Relaxed structures: BaSrTi2O6

In BaSrTi2O6, every Sr atom was replaced by Ca, Sn or Pb. Each began in the structure of BaSrTi2O6, and the atoms and the lattice relaxed within its symmetry.

BaCaTi2O6 (I4mm), held on the lattice of BaSrTi2O6, relaxed in PBE (Quantum ESPRESSO):
{"group": "I4mm", "cell": {"a": 5.604, "c": 8.2}, "sites": [["Ba", "2a", 0, 0, 0.2942], ["Ca", "2a", 0, 0, 0.8408], ["O", "4b", 0, 0.5, 0.2703], ["O", "8c", 0.2437, 0.2437, 0.0208], ["Ti", "4b", 0, 0.5, 0.0505]]}
